Relaxed structures: Sc2SiTe

In Sc2SiTe, one Si atom in 7 was replaced by P or As. All runs used one cell of 28 atoms, in which the atoms and the lattice relaxed.

Sc2SiTe (R-3m), relaxed in r2SCAN+D3(BJ):
{"group": "R-3m", "cell": {"a": 3.969, "c": 19.978}, "sites": [["Sc", "6c", 0, 0, 0.2611], ["Si", "3a", 0, 0, 0], ["Te", "3b", 0, 0, 0.5]]}

Sc2SiTe (R-3m), relaxed in HSE06:
{"group": "R-3m", "cell": {"a": 3.986, "c": 20.059}, "sites": [["Sc", "6c", 0, 0, 0.2616], ["Si", "3a", 0, 0, 0], ["Te", "3b", 0, 0, 0.5]]}

Sc2SiTe (R-3m), relaxed in HSE12:
{"group": "R-3m", "cell": {"a": 3.987, "c": 20.055}, "sites": [["Sc", "6c", 0, 0, 0.2618], ["Si", "3a", 0, 0, 0], ["Te", "3b", 0, 0, 0.5]]}

P substituting for Si in Sc2SiTe (R-3m), 1 in 7, relaxed in r2SCAN:
{"group": "R-3", "cell": {"a": 10.542, "c": 20.066}, "sites": [["P", "3a", 0, 0, 0], ["Sc", "6c", 0, 0, 0.2613], ["Sc", "18f", 0.0472, 0.2371, 0.9291], ["Sc", "18f", 0.0475, 0.2382, 0.4055], ["Si", "18f", 0.0484, 0.239, 0.6666], ["Te", "3b", 0, 0, 0.5], ["Te", "18f", 0.0466, 0.2374, 0.1665]]}

P substituting for Si in Sc2SiTe (R-3m), 1 in 7, relaxed in PBEsol:
{"group": "R-3", "cell": {"a": 10.379, "c": 19.812}, "sites": [["P", "3a", 0, 0, 0], ["Sc", "6c", 0, 0, 0.2604], ["Sc", "18f", 0.0469, 0.8111, 0.9285], ["Sc", "18f", 0.0474, 0.8092, 0.4064], ["Si", "18f", 0.0481, 0.8094, 0.6666], ["Te", "3b", 0, 0, 0.5], ["Te", "18f", 0.0465, 0.8089, 0.1666]]}

P substituting for Si in Sc2SiTe (R-3m), 1 in 7, relaxed in r2SCAN+D3(BJ):
{"group": "R-3", "cell": {"a": 10.473, "c": 19.932}, "sites": [["P", "3a", 0, 0, 0], ["Sc", "6c", 0, 0, 0.2611], ["Sc", "18f", 0.0472, 0.8103, 0.9289], ["Sc", "18f", 0.0475, 0.8092, 0.4058], ["Si", "18f", 0.0483, 0.8094, 0.6666], ["Te", "3b", 0, 0, 0.5], ["Te", "18f", 0.0466, 0.8091, 0.1665]]}

P substituting for Si in Sc2SiTe (R-3m), 1 in 7, relaxed in HSE06:
{"group": "R-3", "cell": {"a": 10.512, "c": 20.01}, "sites": [["P", "3a", 0, 0, 0], ["Sc", "6c", 0, 0, 0.2616], ["Sc", "18f", 0.0473, 0.8101, 0.9293], ["Sc", "18f", 0.0475, 0.8092, 0.4053], ["Si", "18f", 0.0484, 0.8093, 0.6666], ["Te", "3b", 0, 0, 0.5], ["Te", "18f", 0.0466, 0.8093, 0.1664]]}

P substituting for Si in Sc2SiTe (R-3m), 1 in 7, relaxed in HSE12:
{"group": "R-3", "cell": {"a": 10.51, "c": 20.001}, "sites": [["P", "3a", 0, 0, 0], ["Sc", "6c", 0, 0, 0.2618], ["Sc", "18f", 0.0474, 0.8099, 0.9294], ["Sc", "18f", 0.0475, 0.8092, 0.4052], ["Si", "18f", 0.0484, 0.8093, 0.6666], ["Te", "3b", 0, 0, 0.5], ["Te", "18f", 0.0466, 0.8094, 0.1663]]}

As substituting for Si in Sc2SiTe (R-3m), 1 in 7, relaxed in r2SCAN:
{"group": "R-3", "cell": {"a": 10.571, "c": 20.085}, "sites": [["As", "3a", 0, 0, 0], ["Sc", "6c", 0, 0, 0.2613], ["Sc", "18f", 0.0473, 0.8094, 0.4055], ["Sc", "18f", 0.0485, 0.8068, 0.9284], ["Si", "18f", 0.0477, 0.8095, 0.6666], ["Te", "3b", 0, 0, 0.5], ["Te", "18f", 0.0477, 0.8103, 0.1661]]}

As substituting for Si in Sc2SiTe (R-3m), 1 in 7, relaxed in PBEsol:
{"group": "R-3", "cell": {"a": 10.41, "c": 19.826}, "sites": [["As", "3a", 0, 0, 0], ["Sc", "6c", 0, 0, 0.2604], ["Sc", "18f", 0.0472, 0.238, 0.4063], ["Sc", "18f", 0.0484, 0.241, 0.9277], ["Si", "18f", 0.0474, 0.2379, 0.6666], ["Te", "3b", 0, 0, 0.5], ["Te", "18f", 0.0478, 0.2374, 0.1661]]}

As substituting for Si in Sc2SiTe (R-3m), 1 in 7, relaxed in r2SCAN+D3(BJ):
{"group": "R-3", "cell": {"a": 10.501, "c": 19.948}, "sites": [["As", "3a", 0, 0, 0], ["Sc", "6c", 0, 0, 0.2611], ["Sc", "18f", 0.0473, 0.238, 0.4057], ["Sc", "18f", 0.0485, 0.2416, 0.9282], ["Si", "18f", 0.0476, 0.2382, 0.6666], ["Te", "3b", 0, 0, 0.5], ["Te", "18f", 0.0477, 0.2374, 0.1661]]}

As substituting for Si in Sc2SiTe (R-3m), 1 in 7, relaxed in HSE06:
{"group": "R-3", "cell": {"a": 10.541, "c": 20.028}, "sites": [["As", "3a", 0, 0, 0], ["Sc", "6c", 0, 0, 0.2616], ["Sc", "18f", 0.0473, 0.8094, 0.4052], ["Sc", "18f", 0.0487, 0.8066, 0.9285], ["Si", "18f", 0.0477, 0.8094, 0.6666], ["Te", "3b", 0, 0, 0.5], ["Te", "18f", 0.0477, 0.8106, 0.166]]}

As substituting for Si in Sc2SiTe (R-3m), 1 in 7, relaxed in HSE12:
{"group": "R-3", "cell": {"a": 10.54, "c": 20.019}, "sites": [["As", "3a", 0, 0, 0], ["Sc", "6c", 0, 0, 0.2618], ["Sc", "18f", 0.0473, 0.8094, 0.4051], ["Sc", "18f", 0.0487, 0.8065, 0.9286], ["Si", "18f", 0.0477, 0.8094, 0.6666], ["Te", "3b", 0, 0, 0.5], ["Te", "18f", 0.0477, 0.8106, 0.1659]]}
